Relaxed structures: IrMnSb

Biaxial strain was applied to IrMnSb in the (111) plane. Positive strain is tensile. The atoms and the rest of the lattice relaxed, so that the only stress is the imposed one.

IrMnSb (F-43m), +0.75% biaxial strain in the (111) plane, spin-polarized, relaxed in PBEsol (VASP):
{"group": "R3m", "cell": {"a": 4.296, "c": 10.362}, "sites": [["Ir", "3a", 0, 0, 0.0004], ["Mn", "3a", 0, 0, 0.2512], ["Sb", "3a", 0, 0, 0.7484]]}

IrMnSb (F-43m), +1.5% biaxial strain in the (111) plane, spin-polarized, relaxed in PBEsol (VASP):
{"group": "R3m", "cell": {"a": 4.328, "c": 10.282}, "sites": [["Ir", "3a", 0, 0, 0.0008], ["Mn", "3a", 0, 0, 0.2524], ["Sb", "3a", 0, 0, 0.7468]]}

IrMnSb (F-43m), +2.25% biaxial strain in the (111) plane, spin-polarized, relaxed in PBEsol (VASP):
{"group": "R3m", "cell": {"a": 4.36, "c": 10.204}, "sites": [["Ir", "3a", 0, 0, 0.9988], ["Mn", "3a", 0, 0, 0.7463], ["Sb", "3a", 0, 0, 0.2549]]}

IrMnSb (F-43m), +2.25% biaxial strain in the (111) plane, other dimensions held, spin-polarized, relaxed in PBEsol (VASP):
{"group": "R3m", "cell": {"a": 4.36, "c": 10.444}, "sites": [["Ir", "3a", 0, 0, 0.9994], ["Mn", "3a", 0, 0, 0.7484], ["Sb", "3a", 0, 0, 0.2522]]}
